Relaxed structures: In4P3Cl3

Biaxial strain was applied to In4P3Cl3 in the (001) plane. Positive strain is tensile. Indices refer to the conventional cell of the ordered crystal (P-1). The atoms and the rest of the lattice relaxed, so that the only stress is the imposed one.

In4P3Cl3 (P-1), relaxed in PBE+D3(BJ) (VASP):
{"group": "P-1", "cell": {"a": 4.147, "b": 6.803, "c": 8.72, "alpha": 93.64, "beta": 91.63, "gamma": 90.59}, "sites": [["Cl", "1e", 0.5, 0.5, 0], ["Cl", "2i", 0.0238, 0.3981, 0.3218], ["In", "2i", 0.0197, 0.7671, 0.2523], ["In", "2i", 0.4884, 0.8207, 0.8368], ["P", "1a", 0, 0, 0], ["P", "2i", 0.472, 0.0657, 0.6154]]}

In4P3Cl3 (P-1), -2% biaxial strain in the (001) plane, relaxed in PBE+D3(BJ) (VASP):
{"group": "P-1", "cell": {"a": 4.064, "b": 6.666, "c": 8.819, "alpha": 94.17, "beta": 94.09, "gamma": 90.61}, "sites": [["Cl", "1e", 0.5, 0.5, 0], ["Cl", "2i", 0.0602, 0.3998, 0.3263], ["In", "2i", 0.0529, 0.7673, 0.2478], ["In", "2i", 0.4723, 0.8221, 0.8315], ["P", "1a", 0, 0, 0], ["P", "2i", 0.428, 0.064, 0.6106]]}

In4P3Cl3 (P-1), -1% biaxial strain in the (001) plane, relaxed in PBE+D3(BJ) (VASP):
{"group": "P-1", "cell": {"a": 4.105, "b": 6.734, "c": 8.773, "alpha": 93.29, "beta": 91.7, "gamma": 90.61}, "sites": [["Cl", "1e", 0.5, 0.5, 0], ["Cl", "2i", 0.0244, 0.3951, 0.3237], ["In", "2i", 0.0199, 0.7653, 0.2514], ["In", "2i", 0.4879, 0.8227, 0.8355], ["P", "1a", 0, 0, 0], ["P", "2i", 0.4707, 0.0682, 0.6143]]}

In4P3Cl3 (P-1), +1% biaxial strain in the (001) plane, relaxed in PBE+D3(BJ) (VASP):
{"group": "P-1", "cell": {"a": 4.188, "b": 6.87, "c": 8.669, "alpha": 93.82, "beta": 91.16, "gamma": 90.61}, "sites": [["Cl", "1e", 0.5, 0.5, 0], ["Cl", "2i", 0.0174, 0.4002, 0.3197], ["In", "2i", 0.0137, 0.7682, 0.2532], ["In", "2i", 0.4909, 0.8194, 0.8383], ["P", "1a", 0, 0, 0], ["P", "2i", 0.4799, 0.0644, 0.6167]]}

In4P3Cl3 (P-1), +2% biaxial strain in the (001) plane, relaxed in PBE+D3(BJ) (VASP):
{"group": "P-1", "cell": {"a": 4.229, "b": 6.938, "c": 8.619, "alpha": 94.11, "beta": 90.42, "gamma": 90.61}, "sites": [["Cl", "1e", 0.5, 0.5, 0], ["Cl", "2i", 0.0044, 0.4029, 0.3174], ["In", "2i", 0.001, 0.7697, 0.2542], ["In", "2i", 0.4949, 0.8178, 0.8399], ["P", "1a", 0, 0, 0], ["P", "2i", 0.4948, 0.0625, 0.618]]}

In4P3Cl3 (P-1), +2% biaxial strain in the (001) plane, other dimensions held, relaxed in PBE+D3(BJ) (VASP):
{"group": "P-1", "cell": {"a": 4.229, "b": 6.938, "c": 8.72, "alpha": 93.66, "beta": 91.68, "gamma": 90.61}, "sites": [["Cl", "1e", 0.5, 0.5, 0], ["Cl", "2i", 0.0208, 0.4059, 0.3162], ["In", "2i", 0.0137, 0.7731, 0.256], ["In", "2i", 0.4891, 0.8168, 0.8408], ["P", "1a", 0, 0, 0], ["P", "2i", 0.4784, 0.0592, 0.6171]]}
